Relaxed structures: Sr2In6Cd

In Sr2In6Cd, every Sr atom was replaced by Ca, Ba or Eu. Each began in the structure of Sr2In6Cd, and the atoms and the lattice relaxed within its symmetry.

Sr2In6Cd (P-3m1), relaxed in PBEsol (our DFT code):
{"group": "P-3m1", "cell": {"a": 6.526, "c": 6.605}, "sites": [["Cd", "1a", 0, 0, 0], ["In", "6i", 0.1759, 0.3518, 0.6704], ["Sr", "2d", "1/3", "2/3", 0.136]]}

Sr2In6Cd (P-3m1), relaxed in HSE06 (our DFT code):
{"group": "P-3m1", "cell": {"a": 6.606, "c": 6.742}, "sites": [["Cd", "1a", 0, 0, 0], ["In", "6i", 0.1755, 0.3509, 0.6688], ["Sr", "2d", "1/3", "2/3", 0.1328]]}

Sr2In6Cd (P-3m1), relaxed in WC (SIESTA):
{"group": "P-3m1", "cell": {"a": 6.551, "c": 6.631}, "sites": [["Cd", "1a", 0, 0, 0], ["In", "6i", 0.1762, 0.3523, 0.6707], ["Sr", "2d", "1/3", "2/3", 0.135]]}

Ca2In6Cd (P-3m1), relaxed in r2SCAN (our DFT code):
{"group": "P-3m1", "cell": {"a": 6.458, "c": 6.612}, "sites": [["Ca", "2d", "1/3", "2/3", 0.1271], ["Cd", "1a", 0, 0, 0], ["In", "6i", 0.176, 0.3519, 0.6738]]}

Ca2In6Cd (P-3m1), relaxed in HSE06 (our DFT code):
{"group": "P-3m1", "cell": {"a": 6.477, "c": 6.678}, "sites": [["Ca", "2d", "1/3", "2/3", 0.1255], ["Cd", "1a", 0, 0, 0], ["In", "6i", 0.1755, 0.351, 0.673]]}

Ba2In6Cd (P-3m1), relaxed in r2SCAN (our DFT code):
{"group": "P-3m1", "cell": {"a": 6.75, "c": 6.768}, "sites": [["Ba", "2d", "1/3", "2/3", 0.1385], ["Cd", "1a", 0, 0, 0], ["In", "6i", 0.175, 0.3501, 0.6633]]}

Ba2In6Cd (P-3m1), relaxed in HSE06 (our DFT code):
{"group": "P-3m1", "cell": {"a": 6.744, "c": 6.823}, "sites": [["Ba", "2d", "1/3", "2/3", 0.1364], ["Cd", "1a", 0, 0, 0], ["In", "6i", 0.1748, 0.3496, 0.6632]]}

Ba2In6Cd (P-3m1), relaxed in WC (SIESTA):
{"group": "P-3m1", "cell": {"a": 6.683, "c": 6.692}, "sites": [["Ba", "2d", "1/3", "2/3", 0.1389], ["Cd", "1a", 0, 0, 0], ["In", "6i", 0.1757, 0.3513, 0.6657]]}

Eu2In6Cd (P-3m1), spin-polarized, relaxed in r2SCAN (our DFT code):
{"group": "P-3m1", "cell": {"a": 6.527, "c": 6.54}, "sites": [["Cd", "1a", 0, 0, 0], ["Eu", "2d", "1/3", "2/3", 0.1365], ["In", "6i", 0.1768, 0.3536, 0.6721]]}

Eu2In6Cd (P-3m1), spin-polarized, relaxed in HSE06 (our DFT code):
{"group": "P-3m1", "cell": {"a": 6.557, "c": 6.678}, "sites": [["Cd", "1a", 0, 0, 0], ["Eu", "2d", "1/3", "2/3", 0.1323], ["In", "6i", 0.1758, 0.3516, 0.6702]]}

Ca2In6Cd (P-3m1), held on the lattice of Sr2In6Cd, relaxed in PBEsol (our DFT code):
{"group": "P-3m1", "cell": {"a": 6.526, "c": 6.606}, "sites": [["Ca", "2d", "1/3", "2/3", 0.1305], ["Cd", "1a", 0, 0, 0], ["In", "6i", 0.1761, 0.3522, 0.6743]]}

Ca2In6Cd (P-3m1), held on the lattice of Sr2In6Cd, relaxed in r2SCAN (our DFT code):
{"group": "P-3m1", "cell": {"a": 6.598, "c": 6.678}, "sites": [["Ca", "2d", "1/3", "2/3", 0.1285], ["Cd", "1a", 0, 0, 0], ["In", "6i", 0.1761, 0.3521, 0.6736]]}

Ca2In6Cd (P-3m1), held on the lattice of Sr2In6Cd, relaxed in HSE06 (our DFT code):
{"group": "P-3m1", "cell": {"a": 6.606, "c": 6.741}, "sites": [["Ca", "2d", "1/3", "2/3", 0.1268], ["Cd", "1a", 0, 0, 0], ["In", "6i", 0.1755, 0.3511, 0.6727]]}
